Relaxed structures: Hf3Te2

In Hf3Te2, every Te atom was replaced by S or Se. Each began in the structure of Hf3Te2, and the atoms and the lattice relaxed within its symmetry.

Hf3Te2 (I4/mmm), relaxed in rev-vdW-DF2 (CP2K):
{"group": "I4/mmm", "cell": {"a": 3.707, "c": 18.26}, "sites": [["Hf", "2a", 0, 0, 0], ["Hf", "4e", 0, 0, 0.4075], ["Te", "4e", 0, 0, 0.1681]]}

Hf3S2 (I4/mmm), relaxed in rVV10 (our DFT code):
{"group": "I4/mmm", "cell": {"a": 3.509, "c": 15.678}, "sites": [["Hf", "2a", 0, 0, 0], ["Hf", "4e", 0, 0, 0.3792], ["S", "4e", 0, 0, 0.1757]]}

Hf3Se2 (I4/mmm), relaxed in vdW-DF2 (VASP):
{"group": "I4/mmm", "cell": {"a": 3.629, "c": 18.14}, "sites": [["Hf", "2a", 0, 0, 0], ["Hf", "4e", 0, 0, 0.3996], ["Se", "4e", 0, 0, 0.1632]]}

Hf3Se2 (I4/mmm), relaxed in rev-vdW-DF2 (CP2K):
{"group": "I4/mmm", "cell": {"a": 3.552, "c": 16.732}, "sites": [["Hf", "2a", 0, 0, 0], ["Hf", "4e", 0, 0, 0.3919], ["Se", "4e", 0, 0, 0.1726]]}

Hf3Se2 (I4/mmm), held on the lattice of Hf3Te2, relaxed in r2SCAN+D3(BJ) (our DFT code):
{"group": "I4/mmm", "cell": {"a": 3.682, "c": 18.186}, "sites": [["Hf", "2a", 0, 0, 0], ["Hf", "4e", 0, 0, 0.4037], ["Se", "4e", 0, 0, 0.1535]]}

Hf3Se2 (I4/mmm), held on the lattice of Hf3Te2, relaxed in rVV10 (our DFT code):
{"group": "I4/mmm", "cell": {"a": 3.723, "c": 18.482}, "sites": [["Hf", "2a", 0, 0, 0], ["Hf", "4e", 0, 0, 0.4051], ["Se", "4e", 0, 0, 0.1542]]}
